Relaxed structures: VRu

In VRu, one V atom in 16 was replaced by Cu, Sn or Sb. All runs used one cell of 32 atoms, in which the atoms and the lattice relaxed.

Cu substituting for V in VRu (Pm-3m), 1 in 16, relaxed in r2SCAN:
{"group": "Fm-3m", "cell": {"a": 11.931}, "sites": [["Cu", "4a", 0, 0, 0], ["Ru", "32f", 0.1218, 0.1218, 0.3782], ["Ru", "32f", 0.1271, 0.1271, 0.1271], ["V", "4b", 0, 0, 0.5], ["V", "8c", 0.25, 0.25, 0.25], ["V", "24d", 0, 0.25, 0.25], ["V", "24e", 0, 0, 0.2421]]}

Cu substituting for V in VRu (Pm-3m), 1 in 16, relaxed in PBEsol:
{"group": "Fm-3m", "cell": {"a": 11.868}, "sites": [["Cu", "4a", 0, 0, 0], ["Ru", "32f", 0.1218, 0.1218, 0.3782], ["Ru", "32f", 0.1269, 0.1269, 0.1269], ["V", "4b", 0, 0, 0.5], ["V", "8c", 0.25, 0.25, 0.25], ["V", "24d", 0, 0.25, 0.25], ["V", "24e", 0, 0, 0.2422]]}

Sn substituting for V in VRu (Pm-3m), 1 in 16, relaxed in r2SCAN:
{"group": "Fm-3m", "cell": {"a": 12.006}, "sites": [["Ru", "32f", 0.1225, 0.1225, 0.3775], ["Ru", "32f", 0.129, 0.129, 0.129], ["Sn", "4a", 0, 0, 0], ["V", "4b", 0, 0, 0.5], ["V", "8c", 0.25, 0.25, 0.25], ["V", "24d", 0, 0.25, 0.25], ["V", "24e", 0, 0, 0.2499]]}

Sn substituting for V in VRu (Pm-3m), 1 in 16, relaxed in PBEsol:
{"group": "Fm-3m", "cell": {"a": 11.94}, "sites": [["Ru", "32f", 0.1227, 0.1227, 0.3773], ["Ru", "32f", 0.1289, 0.1289, 0.1289], ["Sn", "4a", 0, 0, 0], ["V", "4b", 0, 0, 0.5], ["V", "8c", 0.25, 0.25, 0.25], ["V", "24d", 0, 0.25, 0.25], ["V", "24e", 0, 0, 0.2502]]}

Sb substituting for V in VRu (Pm-3m), 1 in 16, spin-polarized, relaxed in PBEsol:
{"group": "Fm-3m", "cell": {"a": 11.955}, "sites": [["Ru", "32f", 0.1266, 0.1266, 0.1266], ["Ru", "32f", 0.1266, 0.1266, 0.3734], ["Sb", "4a", 0, 0, 0], ["V", "4b", 0, 0, 0.5], ["V", "8c", 0.25, 0.25, 0.25], ["V", "24d", 0, 0.25, 0.25], ["V", "24e", 0, 0, 0.259]]}
